Relaxed structures: AgAlO2

A uniaxial stress strained AgAlO2 along [0001]. Positive strain is tensile. The atoms and the rest of the lattice relaxed, so that the only stress is the imposed one.

AgAlO2 (R-3m), -1.2% uniaxial strain along [0001], relaxed in PBEsol (VASP):
{"group": "R-3m", "cell": {"a": 2.889, "c": 18.052}, "sites": [["Ag", "3a", 0, 0, 0], ["Al", "3b", 0, 0, 0.5], ["O", "6c", 0, 0, 0.1144]]}

AgAlO2 (R-3m), -2.4% uniaxial strain along [0001], relaxed in PBEsol (VASP):
{"group": "R-3m", "cell": {"a": 2.897, "c": 17.832}, "sites": [["Ag", "3a", 0, 0, 0], ["Al", "3b", 0, 0, 0.5], ["O", "6c", 0, 0, 0.1146]]}

AgAlO2 (R-3m), -3.6% uniaxial strain along [0001], relaxed in PBEsol (VASP):
{"group": "R-3m", "cell": {"a": 2.906, "c": 17.613}, "sites": [["Ag", "3a", 0, 0, 0], ["Al", "3b", 0, 0, 0.5], ["O", "6c", 0, 0, 0.1148]]}

AgAlO2 (R-3m), -3.6% uniaxial strain along [0001], other dimensions held, relaxed in PBEsol (VASP):
{"group": "R-3m", "cell": {"a": 2.882, "c": 17.613}, "sites": [["Ag", "3a", 0, 0, 0], ["Al", "3b", 0, 0, 0.5], ["O", "6c", 0, 0, 0.1146]]}
